Hexagonal LaThRu6B4 from first principles

LaThRu6B4 was derived from ThRu3B2 (P6/mmm) by replacing 50% of the Th by La in an ordered pattern.

Method
Our DFT code relaxed the cell in r2SCAN, with our DFT code's soft PAW datasets, plane waves to 500 eV, Gaussian smearing of 0.1 eV. That geometry also served for rev-vdW-DF2 (VASP) and all-electron WC (FLEUR). A copy was also relaxed with the machine-learned potential PET-MAD-S 1.6.

Computing times, on virtual CPUs of a shared Intel Xeon (Granite Rapids) server
Method | k-points | One run
r2SCAN (our DFT code) | 7×7×5 | 82 s on 1 CPU
r2SCAN (VASP) | 7×7×5 | not given
rev-vdW-DF2 (VASP) | 7×7×5 | not given
WC (FLEUR) | 7×7×5 | not given
r2SCAN+SOC (our DFT code) | 7×7×5 | 2.7 min on 6 CPUs
PET-MAD-S 1.6 | n/a | under 1 s on 1 CPU
One run is the wall time to compute the 12-atom cell from scratch, at fixed geometry with those k-points, plus any analysis of its bands, orbitals and charges, which differs between methods.

The density of states is a broadened average over interpolated bands, and can be 20% or more from the value at the Fermi level itself.

Properties
Property | Method and value
Formation energy (eV/atom) | r2SCAN gives −0.499, PET-MAD-S 1.6 gives −0.527
Volume per atom (Å³) | r2SCAN gives 13.53, PET-MAD-S 1.6 gives 13.55
Bulk modulus (GPa) | r2SCAN gives 231, PET-MAD-S 1.6 gives 208
Density of states within 0.4 eV of E_F (states/eV per atom) | r2SCAN gives 0.64, rev-vdW-DF2 gives 0.70, WC gives 0.71
Shear modulus (GPa) | r2SCAN gives 104, PET-MAD-S 1.6 gives 111
Debye temperature from elasticity (K) | r2SCAN gives 440, PET-MAD-S 1.6 gives 454

It has no band gap in r2SCAN, and the states at the Fermi level are mainly Ru d.

Stability
At 0 K, PBEsol in our DFT code finds no imaginary vibration at the zone centre.

Structure
Hexagonal, P6/mmm (No. 191), with a = 5.539 Å, c = 6.109 Å
B 2c (1/3, 2/3, 0), 2d (1/3, 2/3, 1/2)
Ru 6i (0, 1/2, 0.251)
La 1a (0, 0, 0)
Th 1b (0, 0, 1/2)